Ga4P2AsSb (P-4m2)

This crystal was derived from B4P2AsSb (P-4m2; itself made from BP by substitution) by replacing B by Ga.

We optimised the atoms and lattice with plane-wave r2SCAN in VASP, keeping the symmetry. We then ran the hybrid HSE06 (VASP) on the result.

Computing times, on virtual CPUs of a shared Intel Xeon server
Method | k-points | One run
r2SCAN (VASP) | 6×6×2 | 2.9 min on 1 CPU
HLE17 (VASP) | 6×6×2 | 2.9 min on 1 CPU
mBJ (VASP) | 6×6×2 | 20 min on 1 CPU
HSE06 (VASP) | 3×3×1 | 2.5 min on 1 CPU
PBE0 (VASP) | 3×3×1 | 2.6 min on 1 CPU
One run is the wall time to compute the 8-atom cell from scratch, at fixed geometry with those k-points, plus any analysis of its bands, orbitals and charges, which differs between methods.

Spin-orbit coupling is left out of the properties listed below, though the crystal holds Sb. The formation energy's elemental references include orthorhombic P. The thermal expansion is from quasi-harmonic theory to first order, for the perfect crystal. Against 74 measured crystals, r2SCAN's mean coefficient was typically 10% off, and one time in ten 30% or more. PBEsol's was no worse, at 9% and 21%. The phonons were computed in supercells, with k-meshes of their own.

The crystal is tetragonal (P-4m2). Its primitive cell in JSON:
{"lattice_angstrom": [[4.0126, 0.0, 0.0], [0.0, 4.0126, 0.0], [0.0, 0.0, 11.3528]], "species": ["Ga", "Ga", "Ga", "Ga", "P", "P", "As", "Sb"], "fractional": [[0.5, 0.0, 0.8757], [0.0, 0.5, 0.6435], [0.5, 0.0, 0.3565], [0.0, 0.5, 0.1243], [0.5, 0.5, 0.2405], [0.5, 0.5, 0.7595], [0.0, 0.0, 0.0], [0.0, 0.0, 0.5]]}

At 0 K, r2SCAN finds no imaginary vibration at the zone centre.

Property | Method and value
Band gap (eV) | r2SCAN gives 0.85, HSE06 gives 1.31
Formation energy (eV/atom) | r2SCAN gives −0.379
Volume per atom (Å³) | r2SCAN gives 22.85
Mean linear thermal expansion coefficient at 300 K (10⁻⁶/K) | r2SCAN gives 6.09

In r2SCAN the gap is direct; the conduction edge is mainly Ga s and P s. PBE0 typically makes a semiconductor's gap 0.5 eV too wide. The hybrid PBE0 in the program VASP disagrees on the band gap, giving 2.01 eV. Local-orbital LDA in the program SIESTA disagrees on the band gap, giving 0.36 eV.